Computed properties of Y4Cu3AgSn2 (Cm)

This crystal was built from Y2Cu2Sn (Cmmm) by replacing 25% of the Cu by Ag in an ordered pattern.

Our DFT code relaxed the cell in r2SCAN, with our DFT code's soft PAW datasets, plane waves to 500 eV, Gaussian smearing of 0.1 eV. A copy was also relaxed with the hybrid HISS (our DFT code), PBEsol (our DFT code) and the machine-learned potential SevenNet-0.

Computing times, on virtual CPUs of a shared Intel Xeon server
Method | k-points | One run
r2SCAN (our DFT code) | 6×6×5 | 3.8 min on 1 CPU
PBEsol (our DFT code) | 6×6×5 | 2.2 min on 1 CPU
HISS (our DFT code) | 6×6×5 | 2.6 min on 8 CPUs
SevenNet-0 | n/a | under 1 s on 1 CPU
One run is the wall time to compute the 10-atom cell from scratch, at fixed geometry with those k-points, plus any analysis of its bands, orbitals and charges, which differs between methods.

HISS tends to make a metal's bands too wide and its moments too large, so a GGA is often nearer to measurement. HISS is a doubly range-separated hybrid on PBE, with exact exchange only at middle range. The density of states is a broadened average over interpolated bands, and can be 20% or more from the value at the Fermi level itself.

Method | Formation energy (eV/atom) | Volume per atom (Å³) | Density of states within 0.4 eV of E_F (states/eV per atom)
r2SCAN | −0.505 | 21.91 | 0.62
HISS | n/a | 22.15 | 0.53
PBEsol | −0.501 | 21.16 | 0.67
SevenNet-0 | −0.493 | 22.04 | n/a

It has no band gap in r2SCAN, and the states at the Fermi level are mainly Y d. It has none in HISS either. GAM in the program VASP disagrees on the formation energy, giving −0.279 eV/atom.

At 0 K, r2SCAN finds no imaginary vibration at the zone centre, though PBEsol finds a vibration that is very soft or unstable.

data_Y4Cu3AgSn2
_symmetry_space_group_name_H-M 'Cm'
_symmetry_Int_Tables_number 8
_cell_length_a 8.695
_cell_length_b 7.287
_cell_length_c 7.248
_cell_angle_alpha 90
_cell_angle_beta 107.44
_cell_angle_gamma 90
loop_
_atom_site_label
_atom_site_fract_x
_atom_site_fract_y
_atom_site_fract_z
Ag1 0.8988 0 0.5961
Cu1 0.3989 0 0.5947
Cu2 0.1094 0 0.4036
Cu3 0.5919 0 0.4002
Y1 0.3143 0.2476 0.2569
Y2 0.1852 0.2501 0.7411
Sn1 0.0021 0 0.0106
Sn2 0.5 0 0.9987